Relaxed structures: La4Ni3O8

In La4Ni3O8, one Ni atom in 6 (site 2 of 2) was replaced by Co or Cu. All runs used one cell of 30 atoms, in which the atoms and the lattice relaxed.

Co substituting for Ni (site 2 of 2) in La4Ni3O8 (I4/mmm), 1 in 6, spin-polarized, relaxed in PBEsol (doubtful):
30
Lattice="3.8968 3.8968 0 -3.8968 3.8968 0 -1.9484 1.9484 13.0463" pbc="T T T"
Ni -3.897 3.897 0.009
Ni 0 3.897 0
La -1.948 1.948 1.697
La -1.948 5.845 1.697
Ni -3.897 3.897 3.216
Co 0 3.897 3.227
O 0 1.987 3.287
O -1.91 3.897 3.287
O 1.91 3.897 3.287
O 0 5.806 3.287
La -1.948 1.948 5.242
La -1.948 5.845 5.242
O -1.95 3.897 6.525
O -3.897 5.844 6.525
O 0 5.846 6.525
O -1.947 7.794 6.525
La -3.897 3.897 7.818
La 0 3.897 7.814
Ni -1.948 1.948 9.839
O -1.948 3.896 9.751
O -3.898 5.845 9.751
Ni -1.948 5.845 9.845
O 0.001 5.845 9.751
O -1.948 7.794 9.751
La -3.897 3.897 11.331
La 0 3.897 11.33
O -1.948 3.893 13.045
O -3.901 5.845 13.045
O 0.004 5.845 13.045
O -1.948 7.798 13.045

Cu substituting for Ni (site 2 of 2) in La4Ni3O8 (I4/mmm), 1 in 6, spin-polarized, relaxed in r2SCAN:
30
Lattice="3.9637 3.9637 0 -3.9637 3.9637 0 -1.9818 1.9818 13.0621" pbc="T T T"
O 0 1.983 0.007
Ni -3.964 3.964 0.009
O -1.98 3.964 0.007
Ni 0 3.964 0.024
O 1.98 3.964 0.007
O 0 5.944 0.007
La -1.982 1.982 1.719
La -1.982 5.946 1.72
Cu 0 3.964 3.233
O 0 1.925 3.283
Ni -3.964 3.964 3.253
O -2.039 3.964 3.283
O 2.039 3.964 3.283
O 0 6.002 3.283
La -1.982 1.982 5.25
La -1.982 5.946 5.249
O 0 1.984 6.526
O -1.979 3.964 6.526
O 1.979 3.964 6.526
O 0 5.943 6.526
La -3.964 3.964 7.812
La 0 3.964 7.819
Ni -1.982 1.982 9.818
O -1.982 3.965 9.775
O -3.963 5.945 9.775
Ni -1.982 5.946 9.817
O -0.001 5.946 9.775
O -1.982 7.926 9.775
La -3.964 3.964 11.328
La 0 3.964 11.33

Cu substituting for Ni (site 2 of 2) in La4Ni3O8 (I4/mmm), 1 in 6, spin-polarized, relaxed in PBEsol (doubtful):
30
Lattice="3.9159 3.9159 0 -3.9159 3.9159 0 -1.9579 1.9579 12.9761" pbc="T T T"
O 0 1.956 0.003
O -1.96 3.916 0.003
Ni 0 3.916 0.022
O 1.96 3.916 0.003
O 0 5.876 0.003
La -1.958 1.958 1.704
La -1.958 5.874 1.705
Ni -3.916 3.916 3.213
Cu 0 3.916 3.169
O 0 1.905 3.268
O -2.011 3.916 3.268
O 2.011 3.916 3.268
O 0 5.927 3.268
La -1.958 1.958 5.207
La -1.958 5.874 5.207
O 0 1.96 6.484
O -1.956 3.916 6.484
O 1.956 3.916 6.484
O 0 5.872 6.484
La -3.916 3.916 7.765
La 0 3.916 7.772
O -1.958 3.917 9.701
O -3.915 5.874 9.701
O -0.001 5.874 9.701
O -1.958 7.831 9.701
Ni -1.958 1.958 9.794
Ni -1.958 5.874 9.791
La -3.916 3.916 11.274
La 0 3.916 11.276
Ni -1.958 1.958 12.969
